Relaxed structures: LiCdBO3

Films of LiCdBO3 with (001) faces were cut to different thicknesses. Each has the bulk's composition, and bare surfaces. The in-plane lattice was held at the bulk's, and all atoms relaxed.

LiCdBO3 (P-1), relaxed in r2SCAN+D4:
{"group": "P-1", "cell": {"a": 5.189, "b": 5.236, "c": 6.072, "alpha": 89.37, "beta": 67.38, "gamma": 60.94}, "sites": [["B", "2i", 0.3023, 0.9333, 0.767], ["Cd", "2i", 0.3436, 0.7405, 0.2652], ["Li", "2i", 0.065, 0.3652, 0.1658], ["O", "2i", 0.1309, 0.8549, 0.6823], ["O", "2i", 0.2229, 0.225, 0.8027], ["O", "2i", 0.4571, 0.2833, 0.1768]]}

The (001) surface of LiCdBO3 (P-1), 5.5 Å film, relaxed in HSE06:
12
Lattice="5.2388 0.0134 0 -2.5302 4.5388 0 0 0 16.4625" pbc="T T F"
O 2.333 2.182 6.557
B 3.138 1.138 6.897
Cd -2.071 4.079 6.883
O 4.494 1.316 7.078
O 0.05 4.421 7.123
Li 0.63 2.595 7.189
Li -0.386 1.206 9.273
O 2.902 3.933 9.339
O 0.989 2.499 9.385
B 2.345 2.677 9.566
Cd -0.215 4.262 9.58
O 3.15 1.633 9.905

The (001) surface of LiCdBO3 (P-1), 5.5 Å film, relaxed in PBEsol:
12
Lattice="5.2548 0 0 -2.5496 4.5547 0 0 0 16.4625" pbc="T T F"
O 2.343 2.186 6.584
B 3.153 1.133 6.912
Cd -2.086 4.095 6.919
O 4.516 1.305 7.096
O 0.041 4.421 7.114
Li 0.632 2.6 7.198
Li -0.397 1.209 9.265
O 2.899 3.943 9.348
O 0.974 2.504 9.367
Cd -0.228 4.268 9.543
B 2.337 2.676 9.55
O 3.147 1.623 9.878

The (001) surface of LiCdBO3 (P-1), 5.5 Å film, relaxed in r2SCAN:
12
Lattice="5.2512 0.0101 0 -2.5391 4.5434 0 0 0 16.4625" pbc="T T F"
O 2.333 2.179 6.565
B 3.148 1.141 6.91
Cd -2.078 4.085 6.903
O 4.504 1.329 7.102
O 0.059 4.421 7.134
Li 0.637 2.597 7.212
Li -0.395 1.207 9.251
O 2.896 3.936 9.329
O 0.989 2.485 9.361
B 2.346 2.673 9.553
Cd -0.219 4.262 9.559
O 3.16 1.635 9.898

The (001) surface of LiCdBO3 (P-1), 5.5 Å film, relaxed in r2SCAN+D4:
12
Lattice="5.2338 0.0133 0 -2.5279 4.5282 0 0 0 16.4625" pbc="T T F"
O 2.321 2.176 6.555
B 3.136 1.143 6.911
Cd -2.069 4.074 6.9
O 4.49 1.336 7.109
O 0.062 4.408 7.139
Li 0.638 2.592 7.22
Li -0.394 1.201 9.242
O 2.887 3.926 9.324
O 0.987 2.47 9.353
B 2.341 2.663 9.552
Cd -0.215 4.247 9.563
O 3.157 1.63 9.907

The (001) surface of LiCdBO3 (P-1), 11.0 Å film, relaxed in HSE06:
24
Lattice="5.2388 0.0134 0 -2.5302 4.5388 0 0 0 21.9513" pbc="T T F"
O 2.331 2.183 6.488
B 3.126 1.136 6.849
Cd -2.059 4.08 6.808
O 4.484 1.317 7.051
O 0.042 4.426 7.089
Li 0.634 2.609 7.158
Li -0.432 1.168 9.08
O 2.861 3.9 9.23
O 0.978 2.431 9.269
B 2.31 2.661 9.479
Cd -0.275 4.171 9.694
O 3.136 1.638 9.927
O -0.151 4.071 12.024
Cd 3.261 1.539 12.258
B 0.676 3.049 12.472
O 0.124 1.809 12.722
O 2.008 3.278 12.682
Li -1.821 4.527 12.871
Li 2.351 3.1 14.794
O 2.943 1.283 14.863
O -1.498 4.392 14.901
B 2.39 0.035 15.102
Cd -0.194 1.616 15.144
O 0.655 3.526 15.463

The (001) surface of LiCdBO3 (P-1), 11.0 Å film, relaxed in PBEsol:
24
Lattice="5.2548 0 0 -2.5496 4.5547 0 0 0 21.9513" pbc="T T F"
O 2.34 2.188 6.571
B 3.142 1.134 6.922
Cd -2.075 4.098 6.902
O 4.508 1.309 7.108
Li 0.634 2.614 7.215
O 0.034 4.431 7.157
Li -0.428 1.18 9.15
O 0.972 2.439 9.312
O 2.86 3.923 9.292
B 2.31 2.669 9.521
Cd -0.277 4.188 9.692
O 3.148 1.635 9.943
O -0.168 4.078 12.009
Cd 3.257 1.525 12.259
B 0.67 3.044 12.43
O 2.008 3.275 12.64
O 0.12 1.791 12.66
Li -1.847 4.533 12.801
Li 2.347 3.1 14.736
O 2.947 1.282 14.794
O -1.528 4.405 14.843
B 2.388 0.024 15.029
Cd -0.2 1.616 15.05
O 0.64 3.526 15.38

The (001) surface of LiCdBO3 (P-1), 11.0 Å film, relaxed in r2SCAN:
24
Lattice="5.2512 0.0101 0 -2.5391 4.5434 0 0 0 21.9513" pbc="T T F"
O 2.324 2.181 6.542
B 3.131 1.144 6.913
Cd -2.073 4.089 6.88
O 4.49 1.335 7.105
Li 0.634 2.611 7.221
O 0.045 4.433 7.173
Li -0.429 1.179 9.137
O 0.985 2.417 9.306
O 2.849 3.918 9.263
B 2.315 2.667 9.516
Cd -0.274 4.185 9.687
O 3.161 1.653 9.954
O -0.172 4.058 11.997
Cd 3.263 1.526 12.265
B 0.674 3.044 12.435
O 2.004 3.294 12.645
O 0.14 1.793 12.688
Li -1.833 4.522 12.814
Li 2.355 3.101 14.73
O 2.944 1.278 14.778
O -1.501 4.376 14.846
B 2.397 0.024 15.038
Cd -0.189 1.612 15.071
O 0.665 3.53 15.409

The (001) surface of LiCdBO3 (P-1), 11.0 Å film, relaxed in r2SCAN+D4:
24
Lattice="5.2338 0.0133 0 -2.5279 4.5282 0 0 0 21.9513" pbc="T T F"
O 2.306 2.178 6.549
B 3.115 1.147 6.927
Cd -2.07 4.078 6.89
O 4.472 1.343 7.121
Li 0.629 2.605 7.241
O 0.043 4.421 7.193
Li -0.431 1.177 9.146
O 0.977 2.404 9.316
O 2.831 3.915 9.275
B 2.305 2.662 9.527
Cd -0.276 4.176 9.69
O 3.155 1.653 9.961
O -0.173 4.043 11.991
Cd 3.259 1.52 12.261
B 0.678 3.033 12.425
O 2.005 3.292 12.635
O 0.152 1.781 12.677
Li -1.82 4.505 12.805
Li 2.354 3.091 14.71
O 2.94 1.275 14.759
O -1.489 4.353 14.831
B 2.396 0.021 15.024
Cd -0.181 1.605 15.061
O 0.677 3.518 15.403

The (001) surface of LiCdBO3 (P-1), 16.5 Å film, relaxed in HSE06:
36
Lattice="5.2388 0.0134 0 -2.5302 4.5388 0 0 0 27.4401" pbc="T T F"
O 2.32 2.179 6.434
B 3.115 1.132 6.797
Cd -2.07 4.076 6.756
O 4.473 1.314 6.999
O 0.032 4.423 7.038
Li 0.624 2.605 7.106
Li -0.442 1.165 9.027
O 0.97 2.425 9.216
O 2.851 3.897 9.174
B 2.301 2.657 9.428
Cd -0.283 4.167 9.639
O 3.129 1.637 9.881
O -0.174 4.063 11.957
Cd 3.253 1.535 12.209
B 0.647 3.045 12.428
O 1.98 3.283 12.639
O 0.101 1.816 12.716
Li 0.689 0.001 12.81
Li 2.329 3.063 14.631
O 2.918 1.248 14.724
O -1.492 4.32 14.801
B 2.371 0.019 15.012
Cd -0.234 1.53 15.231
O 0.663 3.54 15.483
O -0.111 1.428 17.559
Cd 0.771 3.436 17.801
B 0.717 0.407 18.012
O 2.048 0.64 18.224
O 2.876 3.719 18.266
Li 3.46 1.899 18.413
Li 2.394 0.459 20.334
O 3.784 1.764 20.441
O 0.456 3.18 20.402
B -0.097 1.932 20.643
Cd 2.558 3.527 20.684
O 0.698 0.886 21.006

The (001) surface of LiCdBO3 (P-1), 16.5 Å film, relaxed in PBEsol:
36
Lattice="5.2548 0 0 -2.5496 4.5547 0 0 0 27.4401" pbc="T T F"
O 2.335 2.193 6.569
B 3.137 1.141 6.922
Cd -2.08 4.104 6.902
O 4.503 1.315 7.109
Li 0.629 2.619 7.216
O 0.029 4.437 7.159
Li -0.433 1.184 9.148
O 0.969 2.439 9.311
O 2.854 3.927 9.29
B 2.306 2.673 9.523
Cd -0.281 4.192 9.691
O 3.146 1.642 9.948
O -0.19 4.075 11.994
Cd 3.253 1.528 12.26
B 0.645 3.048 12.444
O 1.985 3.285 12.643
O 0.098 1.807 12.727
Li -1.863 4.549 12.797
Li 2.334 3.068 14.643
O 2.922 1.256 14.713
O -1.514 4.333 14.798
B 2.375 0.015 14.996
Cd -0.233 1.536 15.18
O 0.66 3.543 15.446
O -0.126 1.421 17.492
Cd 0.751 3.426 17.749
B 0.714 0.39 17.917
O 2.05 0.624 18.129
O 2.871 3.691 18.15
Li 3.453 1.879 18.292
Li 2.39 0.444 20.224
O 3.772 1.748 20.331
O 0.441 3.18 20.281
B -0.117 1.922 20.518
Cd 2.55 3.514 20.538
O 0.685 0.87 20.871

The (001) surface of LiCdBO3 (P-1), 16.5 Å film, relaxed in r2SCAN:
36
Lattice="5.2512 0.0101 0 -2.5391 4.5434 0 0 0 27.4401" pbc="T T F"
O 2.321 2.181 6.534
B 3.128 1.145 6.905
Cd -2.077 4.089 6.872
O 4.487 1.335 7.096
Li 0.631 2.611 7.213
O 0.041 4.434 7.166
Li -0.435 1.18 9.128
O 0.981 2.414 9.303
O 2.842 3.918 9.254
B 2.31 2.667 9.511
Cd -0.278 4.186 9.677
O 3.158 1.655 9.95
O -0.196 4.053 11.977
Cd 3.255 1.527 12.259
B 0.646 3.046 12.44
O 1.978 3.303 12.64
O 0.115 1.807 12.741
Li -1.851 4.535 12.804
Li 2.336 3.073 14.636
O 2.909 1.258 14.7
O -1.493 4.305 14.8
B 2.378 0.019 15
Cd -0.231 1.538 15.181
O 0.68 3.555 15.463
O -0.134 1.41 17.49
Cd 0.762 3.422 17.763
B 0.713 0.397 17.929
O 2.043 0.651 18.137
O 2.893 3.7 18.186
Li 3.458 1.885 18.312
Li 2.393 0.454 20.227
O 3.788 1.739 20.344
O 0.444 3.174 20.274
B -0.104 1.92 20.535
Cd 2.561 3.519 20.568
O 0.703 0.883 20.906

The (001) surface of LiCdBO3 (P-1), 16.5 Å film, relaxed in r2SCAN+D4:
36
Lattice="5.2338 0.0133 0 -2.5279 4.5282 0 0 0 27.4401" pbc="T T F"
O 2.295 2.179 6.556
B 3.104 1.149 6.936
Cd -2.081 4.079 6.901
O 4.461 1.345 7.13
Li 0.619 2.607 7.25
O 0.033 4.423 7.203
Li -0.441 1.178 9.153
O 0.969 2.402 9.324
O 2.821 3.915 9.279
B 2.296 2.663 9.536
Cd -0.285 4.176 9.698
O 3.148 1.656 9.973
O -0.203 4.038 11.985
Cd 3.247 1.523 12.266
B 0.645 3.038 12.446
O 1.975 3.303 12.641
O 0.122 1.797 12.751
Li -1.843 4.519 12.81
Li 2.33 3.066 14.63
O 2.893 1.26 14.69
O -1.487 4.282 14.799
B 2.37 0.02 14.994
Cd -0.231 1.534 15.174
O 0.69 3.547 15.455
O -0.132 1.402 17.467
Cd 0.772 3.409 17.742
B 0.72 0.394 17.905
O 2.046 0.655 18.116
O 2.901 3.683 18.161
Li 3.457 1.879 18.287
Li 2.397 0.451 20.19
O 0.455 3.163 20.238
O 3.789 1.725 20.31
B -0.089 1.909 20.504
Cd 2.569 3.507 20.539
O 0.72 0.878 20.884
